Relaxed structures: NbB

In NbB, one B atom in 14 was replaced by C, N or Se. All runs used one cell of 28 atoms, in which the atoms and the lattice relaxed.

NbB (Cmcm), relaxed in PBEsol:
{"group": "Cmcm", "cell": {"a": 3.277, "b": 8.692, "c": 3.152}, "sites": [["B", "4c", 0, 0.4414, 0.75], ["Nb", "4c", 0, 0.1453, 0.75]]}

C substituting for B in NbB (Cmcm), 1 in 14, relaxed in PBEsol:
28
Lattice="-6.553 0 -3.142 -4.9144 -4.3324 3.1412 -4.9144 4.3324 3.1412" pbc="T T T"
Nb -9.829 -1.262 -0.786
Nb -6.54 -1.253 -0.799
B -8.193 0.508 -0.786
B -4.914 0.511 -0.794
Nb -11.46 -3.086 0.786
Nb -8.198 -3.086 0.784
B -11.469 -0.513 0.788
B -8.189 -0.513 0.782
B -4.915 -0.51 0.782
B -1.649 -0.511 0.782
Nb -9.829 1.267 0.785
Nb -6.551 1.259 0.784
Nb -3.277 1.259 0.784
C -9.829 3.836 0.785
Nb -8.205 3.08 2.34
B -6.553 -3.825 2.356
Nb -13.118 -1.253 2.368
Nb -9.829 -1.262 2.356
Nb -6.553 -1.262 2.356
B -14.744 0.511 2.363
B -11.465 0.508 2.356
B -8.19 0.509 2.356
B -4.916 0.509 2.356
Nb -4.9 3.08 2.371
B -11.456 -0.511 3.929
B -8.19 -0.51 3.929
Nb -9.828 1.259 3.928
Nb -6.554 1.259 3.927

N substituting for B in NbB (Cmcm), 1 in 14, relaxed in PBEsol:
28
Lattice="-6.4858 0 -3.1452 -4.863 -4.4383 3.1425 -4.863 4.4383 3.1425" pbc="T T T"
Nb -9.721 -1.278 -0.822
Nb -6.402 -1.236 -0.846
B -8.079 0.511 -0.783
B -4.858 0.683 -0.727
Nb -11.341 -3.086 0.788
Nb -8.114 -3.086 0.78
B -11.378 -0.548 0.792
B -8.077 -0.548 0.775
B -4.865 -0.454 0.789
B -1.603 -0.468 0.779
Nb -9.727 1.13 0.784
Nb -6.482 1.317 0.803
Nb -3.23 1.31 0.797
N -9.727 3.092 0.784
B -8.106 0.508 2.349
B -14.597 0.683 2.294
Nb -8.182 3.215 2.299
B -6.484 -3.897 2.356
Nb -9.734 -1.278 2.39
Nb -6.484 -1.272 2.356
Nb -13.053 -1.236 2.413
B -11.375 0.511 2.351
B -4.863 0.508 2.364
Nb -4.787 3.215 2.413
B -11.366 -0.468 3.934
B -8.104 -0.454 3.924
Nb -9.739 1.31 3.915
Nb -6.487 1.317 3.91

Se substituting for B in NbB (Cmcm), 1 in 14, relaxed in PBEsol:
28
Lattice="-6.6262 0 -3.1979 -4.9691 -4.3719 3.1968 -4.9691 4.3719 3.1968" pbc="T T T"
Nb -9.934 -1.27 -0.8
B -8.28 0.502 -0.791
Nb -6.693 -1.297 -0.729
B -4.969 0.663 -0.606
Nb -11.617 -3.087 0.796
Nb -8.261 -3.087 0.801
B -11.588 -0.52 0.779
B -8.29 -0.52 0.818
B -4.97 -0.507 0.827
B -1.655 -0.506 0.818
Nb -9.939 1.188 0.798
Nb -6.642 1.271 0.816
Nb -3.294 1.267 0.819
Se -9.939 3.733 0.798
B -14.909 0.663 2.203
Nb -13.185 -1.297 2.326
Nb -5.034 3.086 2.33
B -6.626 -3.855 2.397
Nb -9.943 -1.27 2.397
Nb -6.626 -1.275 2.397
B -11.598 0.502 2.388
B -8.282 0.501 2.393
B -4.969 0.501 2.401
Nb -8.217 3.086 2.464
B -11.597 -0.506 3.976
B -8.282 -0.507 3.968
Nb -9.957 1.267 3.976
Nb -6.609 1.271 3.979
